Orthorhombic Sc2AlN3 from first principles

The starting structure is that of ScN (Fm-3m), with 1/3 of the Sc replaced by Al in one ordered arrangement.

We optimised the atoms and lattice with plane-wave PBEsol in VASP, keeping the symmetry. We then ran the hybrid HSE06 (VASP) on the result. For comparison we relaxed it with the machine-learned potential PET-OMAD-S.

Computing times, on virtual CPUs of a shared Intel Xeon server
Method | k-points | One run
PBEsol (VASP) | 8×6×3 | 2.3 min on 1 CPU
r2SCAN (VASP) | 8×6×3 | 4.7 min on 1 CPU
LMBJ (VASP) | 8×6×3 | 23 min on 1 CPU
B1WC (VASP) | 5×3×2 | 4.1 min on 12 CPUs
HSE06 (VASP) | 5×4×2 | 11 min on 16 CPUs
PET-OMAD-S | n/a | under 1 s on 1 CPU
One run is the wall time to compute the 12-atom cell from scratch, at fixed geometry with those k-points, plus any analysis of its bands, orbitals and charges, which differs between methods. Semilocal runs correct the energies, forces and stresses of HSE06 (VASP) for a coarse k-mesh, and a single run's time leaves them out.

The thermal expansion is from quasi-harmonic theory to first order, for the perfect crystal. Against 85 measured crystals, PBEsol's mean coefficient was typically 8% off in insulators and 12% in metals, mostly too low, and one time in ten a quarter off or more. The phonons were computed in supercells, with k-meshes of their own. The learned potential's expansion is only a rough guide: typically 10% off PBEsol's, and at times a third or more. The HSE06 k-mesh is coarse, which can put its gap about 0.1 eV off.

The crystal is orthorhombic (Pmmn). Its primitive cell in POSCAR format:
Sc2AlN3
1.0
3.0542 0 0
0 4.4057 0
0 0 9.1656
N Al Sc
6 2 4
Direct
0 0.5 0.9137
0.5 0 0.0863
0 0.5 0.2643
0.5 0 0.4319
0 0.5 0.5681
0.5 0 0.7357
0.5 0.5 0.42
0 0 0.58
0 0 0.9125
0.5 0.5 0.0875
0 0 0.2623
0.5 0.5 0.7377

Band gap (eV): PBEsol gives 0.34, HSE06 gives 1.45
Formation energy (eV/atom): PBEsol gives −1.790, PET-OMAD-S gives −1.796
Volume per atom (Å³): PBEsol gives 10.28, PET-OMAD-S gives 10.23
Mean linear thermal expansion coefficient at 300 K (10⁻⁶/K): PBEsol gives 9.01, PET-OMAD-S gives 9.04

In PBEsol the gap is nearly direct; the valence edge is mainly N p; the conduction edge is mainly Sc d.

At 0 K, PBEsol finds no imaginary vibration at the zone centre, though r2SCAN in the program VASP finds it unstable, with imaginary vibration at the zone centre (down to 85i cm⁻¹).